Relaxed structures: MgCuSn

Films of MgCuSn with (110) faces were cut to different thicknesses. Each has the bulk's composition, and bare surfaces. The in-plane lattice was held at the bulk's, and all atoms relaxed.

The (110) surface of MgCuSn (F-43m), 4.4 Å film, relaxed in PBEsol (VASP):
6
Lattice="6.1556 0 0 0 4.3527 0 0 0 15.1762" pbc="T T F"
Mg 1.529 0 6.455
Sn 4.583 0 6.53
Cu 3.122 2.176 6.594
Cu 0.044 0 8.582
Sn 1.505 2.176 8.646
Mg 4.606 2.176 8.721

The (110) surface of MgCuSn (F-43m), 6.5 Å film, relaxed in PBEsol (VASP):
9
Lattice="6.1556 0 0 0 4.3527 0 0 0 17.3524" pbc="T T F"
Sn 4.589 0 6.437
Mg 1.508 0 6.51
Cu 3.158 2.176 6.555
Cu 6.111 0 8.676
Sn 1.523 2.176 8.676
Mg 4.634 2.176 8.676
Mg 1.508 0 10.842
Cu 3.158 2.176 10.797
Sn 4.589 0 10.916

The (110) surface of MgCuSn (F-43m), 8.7 Å film, relaxed in PBEsol (VASP):
12
Lattice="6.1556 0 0 0 4.3527 0 0 0 19.5286" pbc="T T F"
Sn 4.61 0 6.446
Mg 1.52 0 6.492
Cu 3.174 2.176 6.573
Sn 1.524 2.176 8.617
Cu 6.104 0 8.669
Mg 4.612 2.176 8.729
Mg 1.535 0 10.8
Sn 4.602 0 10.912
Cu 3.026 2.176 10.86
Cu 0.096 0 12.955
Mg 4.598 2.176 13.036
Sn 1.532 2.176 13.083

The (110) surface of MgCuSn (F-43m), 10.9 Å film, relaxed in PBEsol (VASP):
15
Lattice="6.1556 0 0 0 4.3527 0 0 0 21.7048" pbc="T T F"
Mg 1.534 0 6.51
Sn 4.611 0 6.46
Cu 3.178 2.176 6.571
Cu 6.125 0 8.661
Sn 1.536 2.176 8.654
Mg 4.623 2.176 8.717
Mg 1.501 0 10.852
Sn 4.575 0 10.852
Cu 3.035 2.176 10.852
Cu 6.125 0 13.044
Mg 4.623 2.176 12.988
Sn 1.536 2.176 13.051
Cu 3.178 2.176 15.134
Mg 1.534 0 15.195
Sn 4.611 0 15.245
